Relaxed structures: Ti2Ta2C3

Films of Ti2Ta2C3 with (001) faces were cut to different thicknesses. Each has the bulk's composition, and bare surfaces. Indices refer to the conventional cell of the ordered crystal (C2/m). The in-plane lattice was held at the bulk's, and all atoms relaxed.

Ti2Ta2C3 (C2/m), relaxed in PBEsol:
{"group": "C2/m", "cell": {"a": 10.305, "b": 3.098, "c": 5.293, "beta": 101.73}, "sites": [["C", "2a", 0, 0, 0], ["C", "4i", 0.2496, 0, 0.747], ["Ta", "4i", 0.123, 0.5, 0.8805], ["Ti", "4i", 0.1372, 0, 0.3661]]}

Ti2Ta2C3 (C2/m), relaxed in r2SCAN+SOC:
{"group": "C2/m", "cell": {"a": 10.365, "b": 3.115, "c": 5.327, "beta": 101.67}, "sites": [["C", "2a", 0, 0, 0], ["C", "4i", 0.2496, 0, 0.7476], ["Ta", "4i", 0.1231, 0.5, 0.8819], ["Ti", "4i", 0.1374, 0, 0.3665]]}

The (001) surface of Ti2Ta2C3 (C2/m), 5.2 Å film, relaxed in r2SCAN:
7
Lattice="5.4148 0.0008 0 -0.8972 2.9844 0 0 0 16.7946" pbc="T T F"
Ti 2.007 0.603 6.598
C 2.794 2.467 7.05
Ta 4.665 1.402 7.716
C 1.037 0.312 8.397
Ta 1.927 2.206 9.078
C 3.798 1.142 9.745
Ti 0.068 0.02 10.197

The (001) surface of Ti2Ta2C3 (C2/m), 5.2 Å film, relaxed in PBEsol:
7
Lattice="5.3805 0 0 -0.8919 2.9668 0 0 0 16.7946" pbc="T T F"
Ti 1.996 0.6 6.606
C 2.78 2.453 7.047
Ta 4.629 1.392 7.73
C 1.031 0.31 8.397
Ta 1.92 2.195 9.065
C 3.769 1.133 9.748
Ti 0.065 0.02 10.188

The (001) surface of Ti2Ta2C3 (C2/m), 5.2 Å film, relaxed in r2SCAN+SOC:
7
Lattice="5.4114 0.0006 0 -0.8967 2.9829 0 0 0 16.7946" pbc="T T F"
Ti 2.006 0.603 6.598
C 2.793 2.466 7.048
Ta 4.661 1.401 7.717
C 1.037 0.312 8.397
Ta 1.927 2.205 9.078
C 3.794 1.141 9.747
Ti 0.067 0.02 10.197

The (001) surface of Ti2Ta2C3 (C2/m), 10.4 Å film, relaxed in r2SCAN:
14
Lattice="5.4148 0.0008 0 -0.8972 2.9844 0 0 0 21.9771" pbc="T T F"
Ti 1.987 0.597 6.607
C 2.778 2.462 7.023
Ta 4.601 1.383 7.759
C 1.002 0.301 8.38
Ta 1.879 2.192 9.089
C 3.761 1.131 9.687
Ti 0.036 0.011 10.273
Ti 3.076 0.925 11.704
C 3.868 2.79 12.29
Ta 0.335 1.728 12.888
C 2.11 0.634 13.597
Ta 3.028 2.537 14.219
C 4.852 1.458 14.954
Ti 1.125 0.338 15.37

The (001) surface of Ti2Ta2C3 (C2/m), 10.4 Å film, relaxed in PBEsol:
14
Lattice="5.3805 0 0 -0.8919 2.9668 0 0 0 21.9771" pbc="T T F"
Ti 1.985 0.597 6.629
C 2.772 2.451 7.036
Ta 4.582 1.377 7.782
C 1.005 0.302 8.397
Ta 1.879 2.182 9.089
C 3.743 1.125 9.701
Ti 0.044 0.013 10.283
Ti 3.048 0.916 11.695
C 3.837 2.771 12.276
Ta 0.321 1.714 12.888
C 2.087 0.627 13.58
Ta 2.999 2.519 14.195
C 4.808 1.445 14.941
Ti 1.107 0.333 15.348

The (001) surface of Ti2Ta2C3 (C2/m), 10.4 Å film, relaxed in r2SCAN+SOC:
14
Lattice="5.4114 0.0006 0 -0.8967 2.9829 0 0 0 21.9771" pbc="T T F"
Ti 1.987 0.597 6.606
C 2.778 2.461 7.021
Ta 4.601 1.383 7.759
C 1.003 0.302 8.379
Ta 1.88 2.192 9.087
C 3.759 1.13 9.688
Ti 0.037 0.011 10.274
Ti 3.072 0.924 11.703
C 3.865 2.788 12.289
Ta 0.333 1.726 12.89
C 2.106 0.633 13.598
Ta 3.024 2.535 14.218
C 4.846 1.457 14.956
Ti 1.122 0.337 15.372

The (001) surface of Ti2Ta2C3 (C2/m), 15.5 Å film, relaxed in r2SCAN:
21
Lattice="5.4148 0.0008 0 -0.8972 2.9844 0 0 0 27.1596" pbc="T T F"
Ti 1.984 0.597 6.592
C 2.776 2.462 7.006
Ta 4.595 1.381 7.748
C 1 0.301 8.363
Ta 1.877 2.191 9.068
C 3.757 1.129 9.677
Ti 0.027 0.008 10.265
Ti 3.056 0.919 11.68
C 3.848 2.784 12.271
Ta 0.279 1.711 12.95
C 2.074 0.624 13.58
Ta 2.973 2.521 14.209
C 4.818 1.448 14.888
Ti 1.093 0.329 15.479
Ti 4.122 1.239 16.895
C 0.392 0.118 17.482
Ta 1.375 2.04 18.091
C 3.149 0.947 18.797
Ta 4.071 2.851 19.412
C 0.476 1.77 20.154
Ti 2.164 0.651 20.568

The (001) surface of Ti2Ta2C3 (C2/m), 15.5 Å film, relaxed in PBEsol:
21
Lattice="5.3805 0 0 -0.8919 2.9668 0 0 0 27.1596" pbc="T T F"
Ti 1.983 0.596 6.63
C 2.77 2.45 7.036
Ta 4.575 1.375 7.786
C 1.003 0.301 8.396
Ta 1.877 2.182 9.086
C 3.739 1.124 9.707
Ti 0.037 0.011 10.287
Ti 3.034 0.912 11.689
C 3.823 2.767 12.275
Ta 0.275 1.7 12.952
C 2.061 0.62 13.58
Ta 2.955 2.506 14.208
C 4.788 1.439 14.885
Ti 1.089 0.327 15.471
Ti 4.086 1.228 16.872
C 0.383 0.115 17.453
Ta 1.353 2.024 18.073
C 3.12 0.938 18.763
Ta 4.036 2.831 19.374
C 0.46 1.756 20.124
Ti 2.139 0.643 20.53

The (001) surface of Ti2Ta2C3 (C2/m), 15.5 Å film, relaxed in r2SCAN+SOC:
21
Lattice="5.4114 0.0006 0 -0.8967 2.9829 0 0 0 27.1596" pbc="T T F"
Ti 1.987 0.597 6.589
C 2.779 2.462 7.003
Ta 4.597 1.382 7.747
C 1.003 0.302 8.361
Ta 1.881 2.192 9.065
C 3.757 1.13 9.677
Ti 0.031 0.009 10.265
Ti 3.053 0.918 11.678
C 3.846 2.783 12.27
Ta 0.278 1.71 12.952
C 2.073 0.623 13.58
Ta 2.971 2.519 14.208
C 4.814 1.447 14.89
Ti 1.093 0.329 15.481
Ti 4.115 1.237 16.895
C 0.389 0.117 17.483
Ta 1.369 2.038 18.095
C 3.143 0.945 18.798
Ta 4.064 2.848 19.413
C 0.471 1.768 20.156
Ti 2.159 0.649 20.57
